Relaxed structures: PdSb2

One point defect at a time was put into PdSb2: Sb-on-Pd antisite; Sb interstitial. The perfect cell has 24 atoms. Its lattice was held, and the atoms relaxed.

A neutral Sb-on-Pd antisite in PdSb2 (Pa-3), 24-atom cell, relaxed in PBEsol (VASP):
{"group": "R-3", "cell": {"a": 9.138, "c": 22.383}, "sites": [["Pd", "3b", 0, 0, 0.5], ["Pd", "9d", 0, 0.5, 0.5], ["Pd", "9e", 0, 0.5, 0], ["Sb", "3a", 0, 0, 0], ["Sb", "6c", 0, 0, 0.1856], ["Sb", "6c", 0, 0, 0.314], ["Sb", "18f", 0.0016, 0.7499, 0.4378], ["Sb", "18f", 0.0056, 0.733, 0.9333]]}

A neutral Sb interstitial in PdSb2 (Pa-3), 24-atom cell, relaxed in PBEsol (VASP):
25
Lattice="0 0 9.1378 -4.5689 -6.4614 -4.5689 9.1378 0 0" pbc="T T T"
Pd 2.196 -3.282 -2.236
Sb 1.196 -5.842 -2.101
Sb -2.26 -5.404 -1.214
Sb -0.038 -2.416 -1.15
Pd 4.536 -6.339 -0.048
Sb 3.334 -4.014 0.037
Sb 5.731 -2.434 0.033
Pd 0.04 -0.046 0.04
Pd 4.612 -0.071 0.131
Sb -0.028 -4.13 1.165
Sb 2.288 -0.896 1.191
Pd -2.282 -3.289 2.237
Sb -3.474 -5.703 2.26
Pd 2.237 -3.355 2.348
Sb 8.15 -0.97 2.305
Sb 2.434 -5.951 3.3
Sb 4.589 -2.547 3.359
Sb -1.846 -4.354 4.585
Sb 1.981 -1.495 4.587
Pd 4.479 -0.082 4.624
Sb 0.874 -3.992 4.656
Sb 6.859 -0.943 5.401
Sb 4.458 -4.104 5.82
Pd 6.793 -3.091 6.846
Sb 3.523 -0.877 7.04
